Computed properties of InGaAl4Te6 (Cm)

InGaAl4Te6 was modelled from GaAl2Te3 (C2/m) by replacing 50% of the Ga by In in an ordered pattern.

We optimised the atoms and lattice with plane-wave r2SCAN+D3(BJ) in our DFT code, keeping the symmetry. We then ran the hybrid RS-DDH+SOC (our DFT code) on the result. For comparison we relaxed it with the hybrid HSE06+D3(BJ) (our DFT code) and rVV10 (our DFT code).

Computing times, on virtual CPUs of a shared AMD EPYC server
Method | k-points | One run
r2SCAN+D3(BJ) (our DFT code) | 6×6×2 | 2.3 min on 1 CPU
rVV10 (our DFT code) | 6×6×2 | 92 s on 1 CPU
r2SCAN+D4 (our DFT code) | 6×6×2 | 75 s on 1 CPU
rMGGAC (VASP) | 6×6×2 | not given
RS-DDH+SOC (our DFT code) | 3×3×1 | 2.7 min on 4 CPUs
HSE06+D3(BJ) (our DFT code) | 5×5×2 | 1.7 min on 4 CPUs
One run is the wall time to compute the 12-atom cell from scratch, at fixed geometry with those k-points, plus any analysis of its bands, orbitals and charges, which differs between methods. One run of RS-DDH+SOC (our DFT code) leaves out the run for its permittivity. Semilocal runs correct the energies, forces and stresses of HSE06+D3(BJ) (our DFT code) for a coarse k-mesh, and a single run's time leaves them out.

HSE06+D3(BJ) (our DFT code): In tests on layered crystals, this functional made a layer's own lattice about 1% too small, and put the layers about 3% too close. RS-DDH is a range-separated dielectric-dependent hybrid on PBE, with a quarter of exact exchange within the Thomas-Fermi range and a share 1/ε∞ beyond it. By the cell's electronic permittivity in r2SCAN, 1/ε∞ is 13.6%. The HSE06+D3(BJ) k-mesh is coarse, which can put its gap about 0.05 eV off.

The crystal is monoclinic (Cm). Its primitive cell in POSCAR format:
InGaAl4Te6
1.0
0 -4.1138 0
-9.1101 2.0569 -0.0458
2.9982 0 -10.2977
Al In Ga Te
4 1 1 6
Direct
0.8675 0.7349 0.5743
0.1336 0.2671 0.4221
0.5688 0.1375 0.0821
0.4383 0.8765 0.9167
0.757 0.5141 0.6878
0.2388 0.4776 0.3152
0.8519 0.7038 0.9514
0.159 0.318 0.0624
0.8357 0.6714 0.3213
0.1484 0.2968 0.6735
0.5436 0.0873 0.3201
0.4575 0.9149 0.6732

At 0 K, r2SCAN+D3(BJ) finds no imaginary vibration at the zone centre. Its r2SCAN+D3(BJ) energy of mixing from GaAl2Te3 and InAl2Te3 in the C2/m structure is +3 meV/atom.

Property | r2SCAN+D3(BJ) | HSE06+D3(BJ) | rVV10 | RS-DDH+SOC
Band gap (eV) | 1.68 | 1.72 | 0.92 | 1.96
Formation energy (eV/atom) | −0.433 | −0.389 | −0.355 | n/a
Volume per atom (Å³) | 32.21 | 29.92 | 32.81 | n/a
Bulk modulus (GPa) | n/a | 28 | 23 | n/a
Harmonic-mean electron mass (m_e) | 0.390 | 0.334 | 0.185 | n/a
Harmonic-mean hole mass (m_e) | 0.50 | 0.53 | 0.34 | n/a

In r2SCAN+D3(BJ) the valence edge is mainly Te p.